Relaxed structures: HfN

In HfN, every Hf atom was replaced by Ti, V, Zr or In. Each began in the structure of HfN, and the atoms and the lattice relaxed within its symmetry.

InN (Fm-3m), held on the lattice of HfN, relaxed in PBE (VASP):
{"group": "Fm-3m", "cell": {"a": 4.534}, "sites": [["In", "4a", 0, 0, 0], ["N", "4b", 0, 0, 0.5]]}
